Relaxed structures: Zn5SSe3Te

Biaxial strain was applied to Zn5SSe3Te in the (001) plane. Positive strain is tensile. Indices refer to the conventional cell of the ordered crystal (Imm2). On the tetragonal axes of the simpler crystal in which S and Se aren't told apart, (001) is of the type {001}. The atoms and the rest of the lattice relaxed, so that the only stress is the imposed one.

Zn5SSe3Te (Imm2), relaxed in PBE (our DFT code):
{"group": "Imm2", "cell": {"a": 4.084, "b": 4.085, "c": 28.724}, "sites": [["S", "2a", 0, 0, 0.1451], ["Se", "2a", 0, 0, 0.3537], ["Se", "2a", 0, 0, 0.5515], ["Se", "2a", 0, 0, 0.9527], ["Te", "2a", 0, 0, 0.7469], ["Zn", "2b", 0, 0.5, 0.0022], ["Zn", "2b", 0, 0.5, 0.1897], ["Zn", "2b", 0, 0.5, 0.4033], ["Zn", "2b", 0, 0.5, 0.6008], ["Zn", "2b", 0, 0.5, 0.8041]]}

Zn5SSe3Te (Imm2), relaxed in RPBE (SIESTA):
{"group": "Imm2", "cell": {"a": 4.188, "b": 4.189, "c": 29.516}, "sites": [["S", "2a", 0, 0, 0.1451], ["Se", "2a", 0, 0, 0.3537], ["Se", "2a", 0, 0, 0.5517], ["Se", "2a", 0, 0, 0.9528], ["Te", "2a", 0, 0, 0.7467], ["Zn", "2b", 0, 0.5, 0.0023], ["Zn", "2b", 0, 0.5, 0.1893], ["Zn", "2b", 0, 0.5, 0.4033], ["Zn", "2b", 0, 0.5, 0.6011], ["Zn", "2b", 0, 0.5, 0.8039]]}

Zn5SSe3Te (Imm2), -1.6% biaxial strain in the (001) plane, relaxed in PBE (our DFT code):
{"group": "Imm2", "cell": {"a": 4.019, "b": 4.02, "c": 29.241}, "sites": [["S", "2a", 0, 0, 0.1453], ["Se", "2a", 0, 0, 0.3536], ["Se", "2a", 0, 0, 0.5515], ["Se", "2a", 0, 0, 0.9526], ["Te", "2a", 0, 0, 0.747], ["Zn", "2b", 0, 0.5, 0.0021], ["Zn", "2b", 0, 0.5, 0.1899], ["Zn", "2b", 0, 0.5, 0.4032], ["Zn", "2b", 0, 0.5, 0.6009], ["Zn", "2b", 0, 0.5, 0.804]]}

Zn5SSe3Te (Imm2), -1.6% biaxial strain in the (001) plane, relaxed in RPBE (SIESTA):
{"group": "Imm2", "cell": {"a": 4.121, "b": 4.122, "c": 30.011}, "sites": [["S", "2b", 0, 0.5, 0.1452], ["Se", "2b", 0, 0.5, 0.3537], ["Se", "2b", 0, 0.5, 0.5517], ["Se", "2b", 0, 0.5, 0.9527], ["Te", "2b", 0, 0.5, 0.7468], ["Zn", "2a", 0, 0, 0.0022], ["Zn", "2a", 0, 0, 0.1895], ["Zn", "2a", 0, 0, 0.4033], ["Zn", "2a", 0, 0, 0.6011], ["Zn", "2a", 0, 0, 0.8039]]}

Zn5SSe3Te (Imm2), -0.8% biaxial strain in the (001) plane, relaxed in PBE (our DFT code):
{"group": "Imm2", "cell": {"a": 4.052, "b": 4.052, "c": 28.984}, "sites": [["S", "2a", 0, 0, 0.1452], ["Se", "2a", 0, 0, 0.3537], ["Se", "2a", 0, 0, 0.5515], ["Se", "2a", 0, 0, 0.9527], ["Te", "2a", 0, 0, 0.747], ["Zn", "2b", 0, 0.5, 0.0021], ["Zn", "2b", 0, 0.5, 0.1898], ["Zn", "2b", 0, 0.5, 0.4032], ["Zn", "2b", 0, 0.5, 0.6008], ["Zn", "2b", 0, 0.5, 0.804]]}

Zn5SSe3Te (Imm2), -0.8% biaxial strain in the (001) plane, relaxed in RPBE (SIESTA):
{"group": "Imm2", "cell": {"a": 4.154, "b": 4.156, "c": 29.756}, "sites": [["S", "2b", 0, 0.5, 0.1451], ["Se", "2b", 0, 0.5, 0.3537], ["Se", "2b", 0, 0.5, 0.5517], ["Se", "2b", 0, 0.5, 0.9528], ["Te", "2b", 0, 0.5, 0.7467], ["Zn", "2a", 0, 0, 0.0023], ["Zn", "2a", 0, 0, 0.1894], ["Zn", "2a", 0, 0, 0.4033], ["Zn", "2a", 0, 0, 0.6011], ["Zn", "2a", 0, 0, 0.8039]]}

Zn5SSe3Te (Imm2), +0.8% biaxial strain in the (001) plane, relaxed in PBE (our DFT code):
{"group": "Imm2", "cell": {"a": 4.117, "b": 4.118, "c": 28.462}, "sites": [["S", "2b", 0, 0.5, 0.145], ["Se", "2b", 0, 0.5, 0.3538], ["Se", "2b", 0, 0.5, 0.5515], ["Se", "2b", 0, 0.5, 0.9528], ["Te", "2b", 0, 0.5, 0.7469], ["Zn", "2a", 0, 0, 0.0022], ["Zn", "2a", 0, 0, 0.1895], ["Zn", "2a", 0, 0, 0.4033], ["Zn", "2a", 0, 0, 0.6008], ["Zn", "2a", 0, 0, 0.8041]]}

Zn5SSe3Te (Imm2), +0.8% biaxial strain in the (001) plane, relaxed in RPBE (SIESTA):
{"group": "Imm2", "cell": {"a": 4.221, "b": 4.223, "c": 29.264}, "sites": [["S", "2b", 0, 0.5, 0.145], ["Se", "2b", 0, 0.5, 0.3538], ["Se", "2b", 0, 0.5, 0.5518], ["Se", "2b", 0, 0.5, 0.9528], ["Te", "2b", 0, 0.5, 0.7466], ["Zn", "2a", 0, 0, 0.0023], ["Zn", "2a", 0, 0, 0.1892], ["Zn", "2a", 0, 0, 0.4034], ["Zn", "2a", 0, 0, 0.6011], ["Zn", "2a", 0, 0, 0.8039]]}

Zn5SSe3Te (Imm2), +1.6% biaxial strain in the (001) plane, relaxed in PBE (our DFT code):
{"group": "Imm2", "cell": {"a": 4.15, "b": 4.151, "c": 28.197}, "sites": [["S", "2b", 0, 0.5, 0.1449], ["Se", "2b", 0, 0.5, 0.3539], ["Se", "2b", 0, 0.5, 0.5516], ["Se", "2b", 0, 0.5, 0.9528], ["Te", "2b", 0, 0.5, 0.7468], ["Zn", "2a", 0, 0, 0.0023], ["Zn", "2a", 0, 0, 0.1894], ["Zn", "2a", 0, 0, 0.4034], ["Zn", "2a", 0, 0, 0.6008], ["Zn", "2a", 0, 0, 0.8041]]}

Zn5SSe3Te (Imm2), +1.6% biaxial strain in the (001) plane, relaxed in RPBE (SIESTA):
{"group": "Imm2", "cell": {"a": 4.255, "b": 4.256, "c": 28.999}, "sites": [["S", "2a", 0, 0, 0.1449], ["Se", "2a", 0, 0, 0.3538], ["Se", "2a", 0, 0, 0.5518], ["Se", "2a", 0, 0, 0.9529], ["Te", "2a", 0, 0, 0.7466], ["Zn", "2b", 0, 0.5, 0.0024], ["Zn", "2b", 0, 0.5, 0.1891], ["Zn", "2b", 0, 0.5, 0.4034], ["Zn", "2b", 0, 0.5, 0.6011], ["Zn", "2b", 0, 0.5, 0.804]]}

Zn5SSe3Te (Imm2), +1.6% biaxial strain in the (001) plane, other dimensions held, relaxed in PBE (our DFT code):
{"group": "Imm2", "cell": {"a": 4.15, "b": 4.151, "c": 28.724}, "sites": [["S", "2a", 0, 0, 0.1451], ["Se", "2a", 0, 0, 0.3538], ["Se", "2a", 0, 0, 0.5515], ["Se", "2a", 0, 0, 0.9527], ["Te", "2a", 0, 0, 0.7469], ["Zn", "2b", 0, 0.5, 0.0022], ["Zn", "2b", 0, 0.5, 0.1897], ["Zn", "2b", 0, 0.5, 0.4033], ["Zn", "2b", 0, 0.5, 0.6008], ["Zn", "2b", 0, 0.5, 0.804]]}

Zn5SSe3Te (Imm2), +1.6% biaxial strain in the (001) plane, other dimensions held, relaxed in RPBE (SIESTA):
{"group": "Imm2", "cell": {"a": 4.255, "b": 4.256, "c": 29.515}, "sites": [["S", "2a", 0, 0, 0.145], ["Se", "2a", 0, 0, 0.3538], ["Se", "2a", 0, 0, 0.5517], ["Se", "2a", 0, 0, 0.9528], ["Te", "2a", 0, 0, 0.7467], ["Zn", "2b", 0, 0.5, 0.0023], ["Zn", "2b", 0, 0.5, 0.1893], ["Zn", "2b", 0, 0.5, 0.4034], ["Zn", "2b", 0, 0.5, 0.601], ["Zn", "2b", 0, 0.5, 0.804]]}
